Relaxed structures: Zn5S4Se

In Zn5S4Se, one Zn atom in 15 (site 5 of 5) was replaced by Al or Ga. All runs used one cell of 30 atoms, in which the atoms and the lattice relaxed.

Al substituting for Zn (site 5 of 5) in Zn5S4Se (Cm), 1 in 15, relaxed in PBE (VASP):
30
Lattice="5.8704 -3.3893 0 5.8705 3.3895 0 -1.9568 1.1298 15.9951" pbc="T T T"
Se -0.001 0.001 2.338
Se 3.914 -0.001 2.398
Se 7.828 0.001 2.398
Zn 3.898 -2.25 3.346
Zn 1.972 1.139 3.342
Zn 5.87 1.113 3.342
S 3.918 -2.262 5.686
S 1.947 1.127 5.681
S 5.868 1.14 5.681
Zn 1.956 -1.129 6.46
Zn 5.87 -1.121 6.459
Zn 3.906 2.256 6.459
S 1.955 -1.129 8.832
S 5.876 -1.127 8.832
S 3.914 2.253 8.832
Zn 3.917 -2.262 9.56
Zn 1.959 1.128 9.592
Zn 5.873 1.129 9.592
S 3.916 -2.261 11.943
S 1.959 1.129 11.987
S 5.872 1.129 11.987
Zn -0.012 0.007 12.688
Zn 3.916 -0.017 12.689
Zn 7.844 0.007 12.689
S 3.913 -0.065 15.13
S -0.057 0.033 15.129
S 7.883 0.033 15.13
Al 3.913 -2.259 15.874
Zn 1.955 1.131 15.921
Zn 5.869 1.131 15.921

Ga substituting for Zn (site 5 of 5) in Zn5S4Se (Cm), 1 in 15, spin-polarized, relaxed in PBE (VASP):
30
Lattice="5.8653 -3.3864 -0.0018 5.8642 3.3844 -0.0009 -1.9588 1.1309 16.0171" pbc="T T T"
Se 3.907 0.002 2.388
Se 7.816 0 2.387
Se -0.003 0.002 2.506
Zn 3.883 -2.242 3.357
Zn 1.976 1.143 3.363
Zn 5.862 1.101 3.362
S 3.897 -2.25 5.708
S 1.957 1.136 5.714
S 5.859 1.121 5.713
Zn 1.949 -1.125 6.474
Zn 5.857 -1.132 6.473
Zn 3.908 2.264 6.474
S 1.958 -1.131 8.842
S 5.861 -1.134 8.842
S 3.911 2.262 8.843
Zn 3.91 -2.257 9.616
Zn 1.956 1.128 9.586
Zn 5.865 1.127 9.585
S 1.956 1.128 11.948
S 5.865 1.126 11.947
S 3.91 -2.258 11.992
Zn 0.019 -0.011 12.714
Zn 3.911 0.019 12.715
Zn 7.803 -0.012 12.714
S 0.083 -0.048 15.085
S 7.731 -0.045 15.086
S 3.904 0.098 15.087
Ga 3.909 -2.257 15.916
Zn 1.951 1.132 15.911
Zn 5.859 1.129 15.911
